Relaxed structures: Pt3Sn

In Pt3Sn, every Pt atom was replaced by Cu, Pd or Ag. Each began in the structure of Pt3Sn, and the atoms and the lattice relaxed within its symmetry.

Cu3Sn (Pm-3m), relaxed in PBEsol (VASP):
{"group": "Pm-3m", "cell": {"a": 3.812}, "sites": [["Cu", "3c", 0, 0.5, 0.5], ["Sn", "1a", 0, 0, 0]]}

Cu3Sn (Pm-3m), relaxed in PBE (ABINIT):
{"group": "Pm-3m", "cell": {"a": 3.88}, "sites": [["Cu", "3c", 0, 0.5, 0.5], ["Sn", "1a", 0, 0, 0]]}

Ag3Sn (Pm-3m), relaxed in PBEsol (VASP):
{"group": "Pm-3m", "cell": {"a": 4.174}, "sites": [["Ag", "3c", 0, 0.5, 0.5], ["Sn", "1a", 0, 0, 0]]}

Cu3Sn (Pm-3m), held on the lattice of Pt3Sn, relaxed in PBEsol (VASP):
{"group": "Pm-3m", "cell": {"a": 4.006}, "sites": [["Cu", "3c", 0, 0.5, 0.5], ["Sn", "1a", 0, 0, 0]]}

Cu3Sn (Pm-3m), held on the lattice of Pt3Sn, relaxed in PBE (ABINIT):
{"group": "Pm-3m", "cell": {"a": 4.061}, "sites": [["Cu", "3c", 0, 0.5, 0.5], ["Sn", "1a", 0, 0, 0]]}
